YTaGe2 (Pmc21)

This crystal was derived from YTaSi2 (Pmc21; itself made from HfSi by substitution) by replacing Si by Ge.

How was it computed?
Structure relaxed by r2SCAN in the program VASP. Also run on that structure: all-electron LDA (FLEUR). Relaxed separately: PBEsol (GPAW) and the machine-learned potential MACE-MPA-0.

Computing times, on virtual CPUs of a shared server
Method | k-points | One run
r2SCAN (VASP) | 9×7×5 | not given
PBEsol (GPAW) | 9×7×5 | 2.7 min on 2 CPUs
LDA (FLEUR) | 9×7×5 | not given
r2SCAN+rVV10 (VASP) | 9×7×5 | not given
MACE-MPA-0 | n/a | under 1 s on 1 CPU
One run is the wall time to compute the 8-atom cell from scratch, at fixed geometry with those k-points, plus any analysis of its bands, orbitals and charges, which differs between methods.

The density of states is a broadened average over interpolated bands, and can be 20% or more from the value at the Fermi level itself.

Where are the atoms?
data_YTaGe2
_symmetry_space_group_name_H-M 'Pmc21'
_symmetry_Int_Tables_number 26
_cell_length_a 3.943
_cell_length_b 5.412
_cell_length_c 7.116
_cell_angle_alpha 90
_cell_angle_beta 90
_cell_angle_gamma 90
loop_
_atom_site_label
_atom_site_fract_x
_atom_site_fract_y
_atom_site_fract_z
Ge1 0 0.3908 0.0436
Ge2 0.5 0.094 0.9539
Y1 0.5 0.3821 0.3225
Ta1 0 0.1201 0.68

What is known of its stability?
At 0 K, MACE-MPA-0 finds no imaginary vibration in a supercell of 32 atoms.

What does the calculation predict?
Property | Method and value
Formation energy (eV/atom) | r2SCAN gives −0.433, PBEsol gives −0.483, MACE-MPA-0 gives −0.405
Volume per atom (Å³) | r2SCAN gives 18.98, PBEsol gives 18.55, MACE-MPA-0 gives 19.25
Bulk modulus (GPa) | MACE-MPA-0 gives 131
Density of states within 0.4 eV of E_F (states/eV per atom) | r2SCAN gives 0.34, PBEsol gives 0.36, LDA gives 0.39

It has no band gap in r2SCAN, and the states at the Fermi level are mainly Ta d and Y d.